Relaxed structures: TiS

In TiS, every Ti atom was replaced by Ge or Hf. Each began in the structure of TiS, and the atoms and the lattice relaxed within its symmetry.

GeS (P-6m2), unstable to distortion according to a learned potential, relaxed in r2SCAN (our DFT code):
{"group": "P-6m2", "cell": {"a": 3.604, "c": 3.52}, "sites": [["Ge", "1e", "2/3", "1/3", 0], ["S", "1b", 0, 0, 0.5]]}

GeS (P-6m2), unstable to distortion according to a learned potential, relaxed in revTPSS (VASP):
{"group": "P-6m2", "cell": {"a": 3.453, "c": 3.529}, "sites": [["Ge", "1e", "2/3", "1/3", 0], ["S", "1b", 0, 0, 0.5]]}

GeS (P-6m2), unstable to distortion according to a learned potential, relaxed in LDA (SIESTA):
{"group": "P-6m2", "cell": {"a": 3.542, "c": 3.506}, "sites": [["Ge", "1e", "2/3", "1/3", 0], ["S", "1b", 0, 0, 0.5]]}

HfS (P-6m2), relaxed in revTPSS (VASP):
{"group": "P-6m2", "cell": {"a": 3.36, "c": 3.443}, "sites": [["Hf", "1e", "2/3", "1/3", 0], ["S", "1b", 0, 0, 0.5]]}

HfS (P-6m2), held on the lattice of TiS, relaxed in r2SCAN (our DFT code):
{"group": "P-6m2", "cell": {"a": 3.266, "c": 3.212}, "sites": [["Hf", "1e", "2/3", "1/3", 0], ["S", "1b", 0, 0, 0.5]]}

HfS (P-6m2), held on the lattice of TiS, relaxed in PBEsol (our DFT code):
{"group": "P-6m2", "cell": {"a": 3.221, "c": 3.184}, "sites": [["Hf", "1e", "2/3", "1/3", 0], ["S", "1b", 0, 0, 0.5]]}

HfS (P-6m2), held on the lattice of TiS, relaxed in revTPSS (VASP):
{"group": "P-6m2", "cell": {"a": 3.243, "c": 3.222}, "sites": [["Hf", "1e", "2/3", "1/3", 0], ["S", "1b", 0, 0, 0.5]]}

HfS (P-6m2), held on the lattice of TiS, relaxed in LDA (SIESTA):
{"group": "P-6m2", "cell": {"a": 3.203, "c": 3.175}, "sites": [["Hf", "1e", "2/3", "1/3", 0], ["S", "1b", 0, 0, 0.5]]}
